Relaxed structures: Nb3Au2

In Nb3Au2, one Au atom in 10 was replaced by Li or Zn. All runs used one cell of 25 atoms, in which the atoms and the lattice relaxed.

Nb3Au2 (I4/mmm), relaxed in r2SCAN+D3(BJ)-ATM+SOC:
{"group": "I4/mmm", "cell": {"a": 3.388, "c": 15.226}, "sites": [["Au", "4e", 0, 0, 0.1996], ["Nb", "2a", 0, 0, 0], ["Nb", "4e", 0, 0, 0.3991]]}

Li substituting for Au in Nb3Au2 (I4/mmm), 1 in 10, relaxed in r2SCAN:
{"group": "I4", "cell": {"a": 7.568, "c": 15.337}, "sites": [["Au", "2a", 0, 0, 0.9999], ["Au", "8c", 0.098, 0.7076, 0.5011], ["Au", "8c", 0.1035, 0.6966, 0.1012], ["Li", "2a", 0, 0, 0.5898], ["Nb", "2a", 0, 0, 0.1991], ["Nb", "2a", 0, 0, 0.3947], ["Nb", "2a", 0, 0, 0.7984], ["Nb", "8c", 0.0989, 0.6992, 0.3002], ["Nb", "8c", 0.1005, 0.7024, 0.7009], ["Nb", "8c", 0.1009, 0.6986, 0.9012]]}

Li substituting for Au in Nb3Au2 (I4/mmm), 1 in 10, relaxed in PBEsol:
{"group": "I4", "cell": {"a": 7.505, "c": 15.206}, "sites": [["Au", "2a", 0, 0, 0.4005], ["Au", "8c", 0.0984, 0.7079, 0.9013], ["Au", "8c", 0.1023, 0.6964, 0.5008], ["Li", "2a", 0, 0, 0.9903], ["Nb", "2a", 0, 0, 0.1986], ["Nb", "2a", 0, 0, 0.5991], ["Nb", "2a", 0, 0, 0.7948], ["Nb", "8c", 0.0988, 0.6992, 0.7001], ["Nb", "8c", 0.1004, 0.6986, 0.3011], ["Nb", "8c", 0.1006, 0.7026, 0.1009]]}

Li substituting for Au in Nb3Au2 (I4/mmm), 1 in 10, relaxed in r2SCAN+D3(BJ)-ATM+SOC:
{"group": "I4", "cell": {"a": 7.542, "c": 15.249}, "sites": [["Au", "2a", 0, 0, 0.4002], ["Au", "8c", 0.0979, 0.7082, 0.9014], ["Au", "8c", 0.1035, 0.6964, 0.5008], ["Li", "2a", 0, 0, 0.9899], ["Nb", "2a", 0, 0, 0.1982], ["Nb", "2a", 0, 0, 0.5982], ["Nb", "2a", 0, 0, 0.7954], ["Nb", "8c", 0.0989, 0.6993, 0.7002], ["Nb", "8c", 0.1006, 0.7025, 0.1002], ["Nb", "8c", 0.1007, 0.6985, 0.302]]}

Li substituting for Au in Nb3Au2 (I4/mmm), 1 in 10, relaxed in HSE06:
{"group": "I4", "cell": {"a": 7.537, "c": 15.323}, "sites": [["Au", "2a", 0, 0, 0.3998], ["Au", "8c", 0.098, 0.7083, 0.9012], ["Au", "8c", 0.1025, 0.6971, 0.501], ["Li", "2a", 0, 0, 0.9905], ["Nb", "2a", 0, 0, 0.1984], ["Nb", "2a", 0, 0, 0.5998], ["Nb", "2a", 0, 0, 0.7943], ["Nb", "8c", 0.099, 0.6993, 0.7001], ["Nb", "8c", 0.1004, 0.7028, 0.1012], ["Nb", "8c", 0.1007, 0.6983, 0.3007]]}

Zn substituting for Au in Nb3Au2 (I4/mmm), 1 in 10, relaxed in r2SCAN:
{"group": "I4", "cell": {"a": 7.591, "c": 15.251}, "sites": [["Au", "2a", 0, 0, 0.3984], ["Au", "8c", 0.0982, 0.7094, 0.9015], ["Au", "8c", 0.0985, 0.6983, 0.5004], ["Nb", "2a", 0, 0, 0.1966], ["Nb", "2a", 0, 0, 0.5993], ["Nb", "2a", 0, 0, 0.7967], ["Nb", "8c", 0.0984, 0.6982, 0.3008], ["Nb", "8c", 0.0997, 0.6996, 0.7001], ["Nb", "8c", 0.1008, 0.7012, 0.0996], ["Zn", "2a", 0, 0, 0.9994]]}

Zn substituting for Au in Nb3Au2 (I4/mmm), 1 in 10, relaxed in PBEsol:
{"group": "I4", "cell": {"a": 7.528, "c": 15.13}, "sites": [["Au", "2a", 0, 0, 0.3989], ["Au", "8c", 0.0982, 0.6983, 0.5001], ["Au", "8c", 0.0984, 0.709, 0.9017], ["Nb", "2a", 0, 0, 0.197], ["Nb", "2a", 0, 0, 0.5991], ["Nb", "2a", 0, 0, 0.7966], ["Nb", "8c", 0.0983, 0.6983, 0.3008], ["Nb", "8c", 0.0997, 0.6996, 0.7], ["Nb", "8c", 0.1007, 0.7013, 0.0997], ["Zn", "2a", 0, 0, 0.9992]]}

Zn substituting for Au in Nb3Au2 (I4/mmm), 1 in 10, relaxed in r2SCAN+D3(BJ)-ATM+SOC:
{"group": "I4", "cell": {"a": 7.564, "c": 15.173}, "sites": [["Au", "2a", 0, 0, 0.3988], ["Au", "8c", 0.0982, 0.7095, 0.9018], ["Au", "8c", 0.0987, 0.6981, 0.5001], ["Nb", "2a", 0, 0, 0.1965], ["Nb", "2a", 0, 0, 0.5984], ["Nb", "2a", 0, 0, 0.7971], ["Nb", "8c", 0.0984, 0.6983, 0.3015], ["Nb", "8c", 0.0996, 0.6996, 0.7001], ["Nb", "8c", 0.1009, 0.7011, 0.0991], ["Zn", "2a", 0, 0, 0.999]]}

Zn substituting for Au in Nb3Au2 (I4/mmm), 1 in 10, relaxed in HSE06:
{"group": "I4", "cell": {"a": 7.556, "c": 15.265}, "sites": [["Au", "2a", 0, 0, 0.3985], ["Au", "8c", 0.0984, 0.7087, 0.9013], ["Au", "8c", 0.0988, 0.6985, 0.5004], ["Nb", "2a", 0, 0, 0.1966], ["Nb", "2a", 0, 0, 0.6], ["Nb", "2a", 0, 0, 0.7958], ["Nb", "8c", 0.0986, 0.6982, 0.3001], ["Nb", "8c", 0.0996, 0.6996, 0.7001], ["Nb", "8c", 0.1009, 0.7006, 0.1004], ["Zn", "2a", 0, 0, 0.9996]]}
